Relaxed structures: Hf6ZrC7

The amount of Sc in Hf6ZrC7 was varied, by putting it in place of one Hf atom (site 2 of 3) in cells of 42 and 14 atoms. In each cell the atoms and the lattice relaxed.

Sc substituting for Hf (site 2 of 3) in Hf6ZrC7 (R-3m), 5.56% Sc, relaxed in PBE (VASP):
42
Lattice="0 5.7043 -0.0002 4.9401 2.8522 -0.0005 -1.6453 -0.9499 -18.8176" pbc="T T T"
C 0.002 1.902 -18.815
C 3.294 1.902 -18.816
C 1.648 4.755 -18.816
Hf 1.648 0.951 -17.48
Hf 0.001 3.804 -17.479
Hf 3.295 3.803 -17.479
C 0.001 0.001 -16.138
C 1.648 2.853 -16.138
C 3.295 5.705 -16.138
Hf 0.001 1.902 -14.796
Hf 3.294 1.902 -14.795
Hf 1.648 4.754 -14.796
C 1.648 0.951 -13.461
C 0.001 3.803 -13.46
C 3.294 3.803 -13.461
Hf 0.003 0.001 -12.112
Hf 1.646 2.854 -12.113
Hf 3.294 5.703 -12.113
C 0.001 1.902 -10.789
C 3.294 1.902 -10.786
C 1.648 4.754 -10.789
Zr 1.651 0.953 -9.399
Zr -0.003 3.805 -9.399
Zr 3.294 3.799 -9.399
C 0.019 0.011 -8.049
C 1.629 2.863 -8.049
C 3.294 5.684 -8.049
Hf 0 1.902 -6.701
Sc 3.294 1.902 -6.701
Hf 1.647 4.754 -6.701
C 1.631 0.941 -5.346
C 0.017 3.794 -5.346
C 3.294 3.822 -5.346
Hf -0.004 -0.002 -4.031
Hf 1.651 2.85 -4.032
Hf 3.294 5.71 -4.032
C 0 1.901 -2.673
C 3.294 1.902 -2.677
C 1.647 4.754 -2.674
Hf 1.645 0.95 -1.346
Hf 0.002 3.802 -1.346
Hf 3.293 3.805 -1.346

Sc substituting for Hf (site 2 of 3) in Hf6ZrC7 (R-3m), 16.7% Sc, relaxed in PBE (VASP):
14
Lattice="1.6468 2.8524 0 -1.6468 2.8524 0 0 -1.9016 18.8599" pbc="T T T"
C 0 0 0.008
Hf 0 1.902 1.347
C 0 3.803 2.686
Hf 0 0 4.025
C 0 1.902 5.364
Hf 0 3.803 6.707
C 0 0 8.034
Zr 0 1.902 9.435
C 0 3.803 10.754
Sc 0 0 12.146
C 0 1.902 13.541
Hf 0 3.803 14.824
C 0 0 16.194
Hf 0 1.902 17.525
